Relaxed structures: InGaSb2

A uniaxial stress strained InGaSb2 along [110]. Positive strain is tensile. Indices refer to the conventional cell of the ordered crystal (P4/mmm). On the cubic axes of the simpler crystal in which Ga and In aren't told apart, [110] is of the type <100>. The atoms and the rest of the lattice relaxed, so that the only stress is the imposed one.

InGaSb2 (P4/mmm), unstable to distortion according to a learned potential, relaxed in LDA (SIESTA):
{"group": "P4/mmm", "cell": {"a": 4.143, "c": 5.889}, "sites": [["Ga", "1a", 0, 0, 0], ["In", "1d", 0.5, 0.5, 0.5], ["Sb", "1b", 0, 0, 0.5], ["Sb", "1c", 0.5, 0.5, 0]]}

InGaSb2 (P4/mmm), +1% uniaxial strain along [110], relaxed in r2SCAN (VASP) (doubtful: the k-mesh, or the interpolation on it, may be too coarse):
{"group": "Cmmm", "cell": {"a": 5.907, "b": 5.981, "c": 5.948}, "sites": [["Ga", "2a", 0, 0, 0], ["In", "2c", 0, 0.5, 0.5], ["Sb", "2b", 0, 0.5, 0], ["Sb", "2d", 0, 0, 0.5]]}

InGaSb2 (P4/mmm), +1% uniaxial strain along [110], relaxed in PBEsol (VASP) (doubtful: the k-mesh, or the interpolation on it, may be too coarse):
{"group": "Cmmm", "cell": {"a": 5.859, "b": 5.934, "c": 5.897}, "sites": [["Ga", "2a", 0, 0, 0], ["In", "2c", 0, 0.5, 0.5], ["Sb", "2b", 0, 0.5, 0], ["Sb", "2d", 0, 0, 0.5]]}

InGaSb2 (P4/mmm), +1% uniaxial strain along [110], relaxed in LDA (SIESTA) (doubtful: the k-mesh, or the interpolation on it, may be too coarse):
{"group": "Cmmm", "cell": {"a": 5.842, "b": 5.918, "c": 5.882}, "sites": [["Ga", "2a", 0, 0, 0], ["In", "2c", 0, 0.5, 0.5], ["Sb", "2b", 0, 0.5, 0], ["Sb", "2d", 0, 0, 0.5]]}

InGaSb2 (P4/mmm), +2% uniaxial strain along [110], relaxed in r2SCAN (VASP) (doubtful: the k-mesh, or the interpolation on it, may be too coarse):
{"group": "Cmmm", "cell": {"a": 5.892, "b": 6.04, "c": 5.94}, "sites": [["Ga", "2a", 0, 0, 0], ["In", "2c", 0, 0.5, 0.5], ["Sb", "2b", 0, 0.5, 0], ["Sb", "2d", 0, 0, 0.5]]}

InGaSb2 (P4/mmm), +2% uniaxial strain along [110], relaxed in PBEsol (VASP) (doubtful: the k-mesh, or the interpolation on it, may be too coarse):
{"group": "Cmmm", "cell": {"a": 5.843, "b": 5.993, "c": 5.89}, "sites": [["Ga", "2a", 0, 0, 0], ["In", "2c", 0, 0.5, 0.5], ["Sb", "2b", 0, 0.5, 0], ["Sb", "2d", 0, 0, 0.5]]}

InGaSb2 (P4/mmm), +2% uniaxial strain along [110], relaxed in LDA (SIESTA) (doubtful: the k-mesh, or the interpolation on it, may be too coarse):
{"group": "Cmmm", "cell": {"a": 5.828, "b": 5.976, "c": 5.875}, "sites": [["Ga", "2a", 0, 0, 0], ["In", "2c", 0, 0.5, 0.5], ["Sb", "2b", 0, 0.5, 0], ["Sb", "2d", 0, 0, 0.5]]}

InGaSb2 (P4/mmm), +3% uniaxial strain along [110], relaxed in r2SCAN (VASP) (doubtful: the k-mesh, or the interpolation on it, may be too coarse):
{"group": "Cmmm", "cell": {"a": 5.879, "b": 6.1, "c": 5.929}, "sites": [["Ga", "2a", 0, 0, 0], ["In", "2c", 0, 0.5, 0.5], ["Sb", "2b", 0, 0.5, 0], ["Sb", "2d", 0, 0, 0.5]]}

InGaSb2 (P4/mmm), +3% uniaxial strain along [110], relaxed in PBEsol (VASP) (doubtful: the k-mesh, or the interpolation on it, may be too coarse):
{"group": "Cmmm", "cell": {"a": 5.831, "b": 6.052, "c": 5.882}, "sites": [["Ga", "2a", 0, 0, 0], ["In", "2c", 0, 0.5, 0.5], ["Sb", "2b", 0, 0.5, 0], ["Sb", "2d", 0, 0, 0.5]]}

InGaSb2 (P4/mmm), +3% uniaxial strain along [110], relaxed in LDA (SIESTA) (doubtful: the k-mesh, or the interpolation on it, may be too coarse):
{"group": "Cmmm", "cell": {"a": 5.816, "b": 6.035, "c": 5.866}, "sites": [["Ga", "2a", 0, 0, 0], ["In", "2c", 0, 0.5, 0.5], ["Sb", "2b", 0, 0.5, 0], ["Sb", "2d", 0, 0, 0.5]]}

InGaSb2 (P4/mmm), +3% uniaxial strain along [110], other dimensions held, relaxed in r2SCAN (VASP):
{"group": "Cmmm", "cell": {"a": 5.922, "b": 6.1, "c": 5.955}, "sites": [["Ga", "2a", 0, 0, 0], ["In", "2c", 0, 0.5, 0.5], ["Sb", "2b", 0, 0.5, 0], ["Sb", "2d", 0, 0, 0.5]]}

InGaSb2 (P4/mmm), +3% uniaxial strain along [110], other dimensions held, relaxed in PBEsol (VASP):
{"group": "Cmmm", "cell": {"a": 5.876, "b": 6.052, "c": 5.903}, "sites": [["Ga", "2a", 0, 0, 0], ["In", "2c", 0, 0.5, 0.5], ["Sb", "2b", 0, 0.5, 0], ["Sb", "2d", 0, 0, 0.5]]}

InGaSb2 (P4/mmm), +3% uniaxial strain along [110], other dimensions held, relaxed in LDA (SIESTA):
{"group": "Cmmm", "cell": {"a": 5.859, "b": 6.035, "c": 5.887}, "sites": [["Ga", "2a", 0, 0, 0], ["In", "2c", 0, 0.5, 0.5], ["Sb", "2b", 0, 0.5, 0], ["Sb", "2d", 0, 0, 0.5]]}
